Relaxed structures: NbAu2

In NbAu2, a fraction x of the Nb atoms was replaced by Ta. Every composition used one cell of 12 atoms with 4 of these sites, and the atoms and the lattice relaxed.

NbAu2 (Cmmm), relaxed in r2SCAN (our DFT code):
{"group": "Cmmm", "cell": {"a": 4.661, "b": 8.075, "c": 2.742}, "sites": [["Au", "4j", 0, 0.3333, 0.5], ["Nb", "2a", 0, 0, 0]]}

NbAu2 (Cmmm), relaxed in PBEsol (our DFT code):
{"group": "Cmmm", "cell": {"a": 4.622, "b": 8.008, "c": 2.727}, "sites": [["Au", "4j", 0, 0.3333, 0.5], ["Nb", "2a", 0, 0, 0]]}

NbAu2 (started in Cmmm), relaxed in BEEF-vdW (VASP):
{"group": "P6/mmm", "cell": {"a": 4.72, "c": 2.777}, "sites": [["Au", "2d", "1/3", "2/3", 0.5], ["Nb", "1a", 0, 0, 0]]}

NbAu2 (Cmmm), relaxed in r2SCAN+SOC (our DFT code):
{"group": "Cmmm", "cell": {"a": 4.649, "b": 8.05, "c": 2.741}, "sites": [["Au", "4j", 0, 0.3333, 0.5], ["Nb", "2a", 0, 0, 0]]}

NbAu2 (Cmmm), relaxed in HSE06 (our DFT code):
{"group": "Cmmm", "cell": {"a": 4.66, "b": 8.067, "c": 2.727}, "sites": [["Au", "4j", 0, 0.3333, 0.5], ["Nb", "2a", 0, 0, 0]]}

NbAu2 (Cmmm), relaxed in HSE12s (our DFT code):
{"group": "Cmmm", "cell": {"a": 4.661, "b": 8.068, "c": 2.724}, "sites": [["Au", "4j", 0, 0.3333, 0.5], ["Nb", "2a", 0, 0, 0]]}

TaNb3Au8 (Immm), relaxed in PBEsol (our DFT code):
{"group": "Immm", "cell": {"a": 4.619, "b": 8.004, "c": 10.915}, "sites": [["Au", "8l", 0, 0.3331, 0.1251], ["Au", "8l", 0, 0.3336, 0.3752], ["Nb", "2c", 0, 0, 0.5], ["Nb", "4i", 0, 0, 0.2511], ["Ta", "2a", 0, 0, 0]]}

TaNb3Au8 (Immm), relaxed in HSE06 (our DFT code):
{"group": "Immm", "cell": {"a": 4.657, "b": 8.063, "c": 10.919}, "sites": [["Au", "8l", 0, 0.333, 0.1251], ["Au", "8l", 0, 0.3336, 0.3752], ["Nb", "2c", 0, 0, 0.5], ["Nb", "4i", 0, 0, 0.2518], ["Ta", "2a", 0, 0, 0]]}

TaNb3Au8 (Immm), relaxed in HSE12s (our DFT code):
{"group": "Immm", "cell": {"a": 4.658, "b": 8.063, "c": 10.907}, "sites": [["Au", "8l", 0, 0.333, 0.1251], ["Au", "8l", 0, 0.3336, 0.3752], ["Nb", "2c", 0, 0, 0.5], ["Nb", "4i", 0, 0, 0.252], ["Ta", "2a", 0, 0, 0]]}

TaNbAu4 (Cmmm), relaxed in r2SCAN (our DFT code):
{"group": "Cmmm", "cell": {"a": 4.653, "b": 8.062, "c": 5.488}, "sites": [["Au", "8n", 0, 0.3333, 0.2496], ["Nb", "2d", 0, 0, 0.5], ["Ta", "2a", 0, 0, 0]]}

TaNbAu4 (Cmmm), relaxed in PBEsol (our DFT code):
{"group": "Cmmm", "cell": {"a": 4.617, "b": 8.0, "c": 5.461}, "sites": [["Au", "8n", 0, 0.3334, 0.2497], ["Nb", "2d", 0, 0, 0.5], ["Ta", "2a", 0, 0, 0]]}

TaNbAu4 (started in Cmmm), relaxed in BEEF-vdW (VASP):
{"group": "P6/mmm", "cell": {"a": 4.713, "c": 5.561}, "sites": [["Au", "4h", "1/3", "2/3", 0.2497], ["Nb", "1b", 0, 0, 0.5], ["Ta", "1a", 0, 0, 0]]}

TaNbAu4 (started in Cmmm), relaxed in r2SCAN+SOC (our DFT code):
{"group": "P6/mmm", "cell": {"a": 4.64, "c": 5.487}, "sites": [["Au", "4h", "1/3", "2/3", 0.2496], ["Nb", "1b", 0, 0, 0.5], ["Ta", "1a", 0, 0, 0]]}

TaNbAu4 (Cmmm), relaxed in HSE06 (our DFT code):
{"group": "Cmmm", "cell": {"a": 4.654, "b": 8.059, "c": 5.465}, "sites": [["Au", "8n", 0, 0.3333, 0.2498], ["Nb", "2d", 0, 0, 0.5], ["Ta", "2a", 0, 0, 0]]}

TaNbAu4 (Cmmm), relaxed in HSE12s (our DFT code):
{"group": "Cmmm", "cell": {"a": 4.655, "b": 8.059, "c": 5.46}, "sites": [["Au", "8n", 0, 0.3333, 0.2498], ["Nb", "2d", 0, 0, 0.5], ["Ta", "2a", 0, 0, 0]]}

Ta3NbAu8 (Immm), relaxed in PBEsol (our DFT code):
{"group": "Immm", "cell": {"a": 4.614, "b": 7.996, "c": 10.928}, "sites": [["Au", "8l", 0, 0.3332, 0.1253], ["Au", "8l", 0, 0.3336, 0.3751], ["Nb", "2c", 0, 0, 0.5], ["Ta", "2a", 0, 0, 0], ["Ta", "4i", 0, 0, 0.2511]]}

Ta3NbAu8 (Immm), relaxed in HSE06 (our DFT code):
{"group": "Immm", "cell": {"a": 4.652, "b": 8.056, "c": 10.938}, "sites": [["Au", "8l", 0, 0.3331, 0.3748], ["Au", "8l", 0, 0.3335, 0.1248], ["Nb", "2a", 0, 0, 0], ["Ta", "2c", 0, 0, 0.5], ["Ta", "4i", 0, 0, 0.2486]]}

Ta3NbAu8 (Immm), relaxed in HSE12s (our DFT code):
{"group": "Immm", "cell": {"a": 4.652, "b": 8.056, "c": 10.929}, "sites": [["Au", "8l", 0, 0.3331, 0.3748], ["Au", "8l", 0, 0.3335, 0.1248], ["Nb", "2a", 0, 0, 0], ["Ta", "2c", 0, 0, 0.5], ["Ta", "4i", 0, 0, 0.2485]]}

TaAu2 (Cmmm), relaxed in r2SCAN (our DFT code):
{"group": "Cmmm", "cell": {"a": 4.646, "b": 8.05, "c": 2.746}, "sites": [["Au", "4j", 0, 0.3334, 0.5], ["Ta", "2a", 0, 0, 0]]}

TaAu2 (Cmmm), relaxed in PBEsol (our DFT code):
{"group": "Cmmm", "cell": {"a": 4.612, "b": 7.992, "c": 2.734}, "sites": [["Au", "4j", 0, 0.3334, 0.5], ["Ta", "2a", 0, 0, 0]]}

TaAu2 (Cmmm), relaxed in BEEF-vdW (VASP):
{"group": "Cmmm", "cell": {"a": 4.706, "b": 8.154, "c": 2.784}, "sites": [["Au", "4j", 0, 0.3333, 0.5], ["Ta", "2a", 0, 0, 0]]}

TaAu2 (started in Cmmm), relaxed in r2SCAN+SOC (our DFT code):
{"group": "P6/mmm", "cell": {"a": 4.632, "c": 2.746}, "sites": [["Au", "2d", "1/3", "2/3", 0.5], ["Ta", "1a", 0, 0, 0]]}

TaAu2 (started in Cmmm), relaxed in HSE06 (our DFT code):
{"group": "P6/mmm", "cell": {"a": 4.649, "c": 2.737}, "sites": [["Au", "2d", "1/3", "2/3", 0.5], ["Ta", "1a", 0, 0, 0]]}

TaAu2 (started in Cmmm), relaxed in HSE12s (our DFT code):
{"group": "P6/mmm", "cell": {"a": 4.649, "c": 2.736}, "sites": [["Au", "2d", "1/3", "2/3", 0.5], ["Ta", "1a", 0, 0, 0]]}
